Crystal record: Ag2CuAl2 (R3m)

The starting structure is that of Al (Fm-3m), with 2/5 of the Al replaced by Ag and 1/5 of the Al replaced by Cu in one ordered arrangement.

Method
VASP relaxed the cell in PBEsol, with PBE PAW potentials (Al, Cu, Ag), a 500 eV cutoff, Gaussian smearing of 0.1 eV. A copy was also relaxed with the machine-learned potential PET-OMat-S.

Computing times, on virtual CPUs of a shared server
Method | k-points | One run
PBEsol (VASP) | 14×14×14 | 2.2 min on 2 CPUs
LAK (VASP) | 14×14×14 | 7.9 min on 6 CPUs
PET-OMat-S | n/a | under 1 s on 1 CPU
One run is the wall time to compute the 5-atom cell from scratch, at fixed geometry with those k-points, plus any analysis of its bands, orbitals and charges, which differs between methods.

The plasma energy is the unscreened one, from the bands' slopes on the Fermi surface, which was sampled on a fine grid of its own, and not on the k-mesh. It is not the plasmon's energy, which is shifted by transitions between bands. Among metals that have been measured, Drude fits to optical data mostly come within 10% of such values for simple and noble metals. They are up to about 40% lower for transition metals and their compounds, and lower still for strongly correlated ones. The mean over directions is a root mean square. The product ρλ of resistivity and mean free path follows from the Fermi surface alone, which was sampled on a fine grid of its own, and not on the k-mesh. It assumes one mean free path λ for all electrons, and gives neither ρ nor λ by itself. The smaller it is, the less resistivity a thin film's or wire's surfaces add. As a guide to real films it is rough: among metals that have been measured, fits to resistivity against thickness match it for some, and are larger for most, at times tenfold. The mean over directions is a harmonic one.

Properties
Method | Formation energy (eV/atom) | Volume per atom (Å³) | Drude plasma energy (mean over directions), in eV | Resistivity times mean free path, ρλ (mean over directions), in 10⁻¹⁶ Ω m²
PBEsol | −0.035 | 15.31 | 7.22 | 10.39
PET-OMat-S | −0.033 | 15.97 | n/a | n/a

It has no band gap in PBEsol.

Stability
At 0 K, PET-OMat-S finds no imaginary vibration in a supercell of 80 atoms.

Structure
data_Ag2CuAl2
_symmetry_space_group_name_H-M 'R3m'
_symmetry_Int_Tables_number 160
_cell_length_a 2.851
_cell_length_b 2.851
_cell_length_c 32.623
_cell_angle_alpha 90
_cell_angle_beta 90
_cell_angle_gamma 120
loop_
_atom_site_label
_atom_site_fract_x
_atom_site_fract_y
_atom_site_fract_z
Al1 0 0 0.0016
Al2 0 0 0.4049
Cu1 0 0 0.7968
Ag1 0 0 0.1953
Ag2 0 0 0.6014